Crystal record: YNi3Ag2 (P6/mmm)

This crystal was built from YNi3Cu2 (P6/mmm) by replacing Cu by Ag.

Our DFT code relaxed the cell in r2SCAN, with our DFT code's soft PAW datasets, plane waves to 500 eV, Gaussian smearing of 0.1 eV. A copy was also relaxed with the hybrid HSE06 (our DFT code), PBEsol (our DFT code) and the machine-learned potential SevenNet-l3i5.

Computing times, on virtual CPUs of a shared AMD EPYC server
Method | k-points | One run
r2SCAN (our DFT code) | 9×9×10 | 47 s on 1 CPU
r2SCAN (VASP) | 9×9×10 | not given
PBEsol (our DFT code) | 9×9×10 | 24 s on 1 CPU
r2SCAN+rVV10 (our DFT code) | 9×9×10 | 34 s on 1 CPU
HISS (our DFT code) | 7×7×8 | 59 s on 6 CPUs
HSE06 (our DFT code) | 7×7×8 | 63 s on 6 CPUs
SevenNet-l3i5 | n/a | under 1 s on 1 CPU
PBEsol+DMFT (w2dynamics) | 12×12×12 | not given
One run is the wall time to compute the 6-atom cell from scratch, at fixed geometry with those k-points, plus any analysis of its bands, orbitals and charges, which differs between methods. DMFT's k-points and times are for primitive cells, which can have fewer atoms, and one run covers its bands and all the iterations of its loop.

A machine-learned potential finds that this structure, once disturbed, distorts and gains at least 36 meV per atom. The properties listed below are for a state with no moment on Ni. HSE06 tends to make a metal's bands too wide and its moments too large, so a GGA is often nearer to measurement. The density of states is a broadened average over interpolated bands, and can be 20% or more from the value at the Fermi level itself.

The crystal is hexagonal, P6/mmm (No. 191), with a = 5.086 Å, c = 4.237 Å. Its sites are Ni 3g (0, 1/2, 1/2); Ag 2c (1/3, 2/3, 0); Y 1a (0, 0, 0).

Property | r2SCAN | HSE06 | PBEsol | SevenNet-l3i5
Formation energy (eV/atom) | −0.046 | 0.003 | −0.101 | −0.101
Volume per atom (Å³) | 15.82 | 16.01 | 15.50 | 16.41
Bulk modulus (GPa) | n/a | n/a | 139 | 125
Density of states at E_F (states/eV per atom) | 0.71 | 0.43 | 0.74 | n/a
Shear modulus (GPa) | n/a | n/a | 61 | 48
Debye temperature from elasticity (K) | n/a | n/a | 355 | 319
Highest phonon at Γ (cm⁻¹) | n/a | 266 | 281 | 253

It has no band gap in r2SCAN, and the states at the Fermi level are mainly Ni d. It has none in HISS or HSE06 either. Dynamical mean-field theory (PBEsol+DMFT in w2dynamics; U = 8.5 eV and J = 0.93 eV on Ni d) describes the paramagnet at 600 K. Such results depend on U and J. The paramagnet is a Fermi liquid. It has a mass enhancement of 1.7 and no large unscreened d moment.

At 0 K, PBEsol finds it unstable, with imaginary vibration at the zone centre (down to 60i cm⁻¹).